Relaxed structures: Sr2TiTaO6

In Sr2TiTaO6, one Ti atom in 4 was replaced by Sn or Hf. All runs used one cell of 40 atoms, in which the atoms and the lattice relaxed.

Sn substituting for Ti in Sr2TiTaO6 (P4/mmm), 1 in 4, relaxed in r2SCAN (VASP):
{"group": "I4/mmm", "cell": {"a": 8.004, "c": 16.025}, "sites": [["O", "4e", 0, 0, 0.1259], ["O", "4e", 0, 0, 0.3735], ["O", "8g", 0, 0.5, 0.1256], ["O", "8i", 0, 0.2496, 0], ["O", "8j", 0, 0.2542, 0.5], ["O", "16n", 0, 0.2497, 0.2495], ["Sn", "2b", 0, 0, 0.5], ["Sr", "16m", 0.245, 0.245, 0.1177], ["Ta", "4d", 0, 0.5, 0.25], ["Ta", "4e", 0, 0, 0.2483], ["Ti", "2a", 0, 0, 0], ["Ti", "4c", 0, 0.5, 0]]}

Sn substituting for Ti in Sr2TiTaO6 (P4/mmm), 1 in 4, relaxed in PBE (VASP):
{"group": "I4/mmm", "cell": {"a": 8.063, "c": 16.143}, "sites": [["O", "4e", 0, 0, 0.1257], ["O", "4e", 0, 0, 0.373], ["O", "8g", 0, 0.5, 0.1257], ["O", "8i", 0, 0.2497, 0], ["O", "8j", 0, 0.2546, 0.5], ["O", "16n", 0, 0.2497, 0.2492], ["Sn", "2b", 0, 0, 0.5], ["Sr", "16m", 0.2446, 0.2446, 0.1174], ["Ta", "4d", 0, 0.5, 0.25], ["Ta", "4e", 0, 0, 0.2481], ["Ti", "2a", 0, 0, 0], ["Ti", "4c", 0, 0.5, 0]]}

Hf substituting for Ti in Sr2TiTaO6 (P4/mmm), 1 in 4, relaxed in r2SCAN (VASP):
{"group": "I4/mmm", "cell": {"a": 8.011, "c": 16.031}, "sites": [["Hf", "2b", 0, 0, 0.5], ["O", "4e", 0, 0, 0.125], ["O", "4e", 0, 0, 0.3724], ["O", "8g", 0, 0.5, 0.1256], ["O", "8i", 0, 0.2497, 0], ["O", "8j", 0, 0.2549, 0.5], ["O", "16n", 0, 0.2498, 0.2489], ["Sr", "16m", 0.245, 0.245, 0.1175], ["Ta", "4d", 0, 0.5, 0.25], ["Ta", "4e", 0, 0, 0.2483], ["Ti", "2a", 0, 0, 0], ["Ti", "4c", 0, 0.5, 0]]}

Hf substituting for Ti in Sr2TiTaO6 (P4/mmm), 1 in 4, relaxed in PBE (VASP):
{"group": "I4/mmm", "cell": {"a": 8.068, "c": 16.147}, "sites": [["Hf", "2b", 0, 0, 0.5], ["O", "4e", 0, 0, 0.1249], ["O", "4e", 0, 0, 0.3722], ["O", "8g", 0, 0.5, 0.1257], ["O", "8i", 0, 0.2498, 0], ["O", "8j", 0, 0.255, 0.5], ["O", "16n", 0, 0.2498, 0.2487], ["Sr", "16m", 0.2446, 0.2446, 0.117], ["Ta", "4d", 0, 0.5, 0.25], ["Ta", "4e", 0, 0, 0.2484], ["Ti", "2a", 0, 0, 0], ["Ti", "4c", 0, 0.5, 0]]}
